Tetragonal Y8AsP3Sb4 from first principles

This crystal was derived from Sc2AsSb (P4/mmm) by replacing 75% of the As by P in an ordered pattern, then replacing Sc by Y.

r2SCAN: meta-GGA DFT (our DFT code), gave the structure
PBEsol: plane-wave DFT (VASP), relaxed for itself
PBEsol+SOC: plane-wave DFT (our DFT code), relaxed for itself
PET-OMat-S: machine-learned potential, relaxed for itself

Computing times, on virtual CPUs of a shared AMD EPYC server
Method | k-points | One run
r2SCAN (our DFT code) | 6×6×6 | 91 s on 2 CPUs
r2SCAN (VASP) | 6×6×6 | not given
PBEsol (VASP) | 6×6×6 | not given
PBEsol+SOC (our DFT code) | 6×6×6 | 68 s on 4 CPUs
r2SCAN+SOC (our DFT code) | 6×6×6 | 2 min on 6 CPUs
HSE06 (our DFT code) | 6×6×6 | 84 s on 16 CPUs
PET-OMat-S | n/a | under 1 s on 1 CPU
One run is the wall time to compute the 16-atom cell from scratch, at fixed geometry with those k-points, plus any analysis of its bands, orbitals and charges, which differs between methods.

The formation energy's elemental references include orthorhombic P. The density of states is a broadened average over interpolated bands, and can be 20% or more from the value at the Fermi level itself.

{"space_group": "I4/mmm (No. 139)", "abc_angstrom": [8.455, 8.455, 11.975], "angles": [90, 90, 90], "sites": [["Y", "8h", 0.252, 0.252, 0], ["Y", "4e", 0, 0, 0.2527], ["Y", "4d", 0, 0.5, 0.25], ["P", "2b", 0, 0, 0.5], ["P", "4c", 0, 0.5, 0], ["As", "2a", 0, 0, 0], ["Sb", "8f", 0.25, 0.25, 0.25]]}

Formation energy (eV/atom): r2SCAN gives −1.547, PBEsol gives −1.328, PBEsol+SOC gives −1.341, PET-OMat-S gives −1.303
Volume per atom (Å³): r2SCAN gives 26.75, PBEsol gives 25.63, PBEsol+SOC gives 25.61, PET-OMat-S gives 26.69
Bulk modulus (GPa): PET-OMat-S gives 68
Density of states within 0.4 eV of E_F (states/eV per atom): r2SCAN gives 0.10, PBEsol gives 0.14, PBEsol+SOC gives 0.14

It has no band gap in r2SCAN. It has none in HSE06 either.

At 0 K, PET-OMat-S finds no imaginary vibration at the zone centre.